Relaxed structures: SiC

The amount of N in strained SiC was varied, by putting it in place of one C atom in cells of 32, 16 and 8 atoms. In each cell the atoms and the lattice normal to the strained plane relaxed.

N substituting for C in SiC (Imm2), under +2.25% of biaxial strain in the (110) plane, 6.25% N, spin-polarized, relaxed in PBE (Quantum ESPRESSO):
{"group": "Fmm2", "cell": {"a": 12.254, "b": 12.665, "c": 8.956}, "sites": [["C", "4a", 0, 0, 0.0005], ["C", "8b", 0.25, 0.25, 0.0006], ["C", "8c", 0, 0.2492, 0.5004], ["C", "8d", 0.2485, 0, 0.5012], ["C", "16e", 0.1244, 0.1246, 0.2516], ["C", "16e", 0.1249, 0.1244, 0.7499], ["N", "4a", 0, 0, 0.4993], ["Si", "8c", 0, 0.1256, 0.1248], ["Si", "8c", 0, 0.1282, 0.6275], ["Si", "8d", 0.1258, 0, 0.8737], ["Si", "8d", 0.1269, 0, 0.3716], ["Si", "16e", 0.1246, 0.25, 0.8735], ["Si", "16e", 0.2498, 0.1245, 0.1251]]}

N substituting for C in SiC (Imm2), under +2.25% of biaxial strain in the (110) plane, 12.5% N, relaxed in PBE (Quantum ESPRESSO):
16
Lattice="0 0 -6.1054 4.4778 -3.1663 -3.0527 -4.4778 -3.1663 -3.0527" pbc="T T T"
C -2.23 -4.754 -10.677
Si 1.141 -4.794 -9.158
C -2.23 -4.754 -7.639
Si -1.151 -3.166 -7.604
Si 3.352 -3.166 -7.635
Si 1.108 -4.754 -6.105
C 0.015 -3.166 -6.105
Si 1.108 -1.579 -6.105
Si -1.151 -3.166 -4.606
Si 3.352 -3.166 -4.576
C -2.23 -1.578 -4.572
C -4.471 -3.166 -3.053
N -0.001 -3.166 -3.053
Si 1.141 -1.538 -3.053
C 0.001 0 -3.053
C -2.23 -1.578 -1.534

N substituting for C in SiC (Imm2), under +2.25% of biaxial strain in the (110) plane, 25% N, relaxed in PBE (Quantum ESPRESSO):
8
Lattice="0 3.1663 3.0246 0 -3.1663 3.0246 4.4778 0 3.0246" pbc="T T T"
Si 1.129 -1.606 3.025
N 0.003 0 3.025
Si 1.129 1.606 3.025
C 2.252 -1.583 4.537
Si 3.328 0 4.526
C 2.252 1.583 4.537
C 0.011 0 6.049
Si 3.328 0 7.572
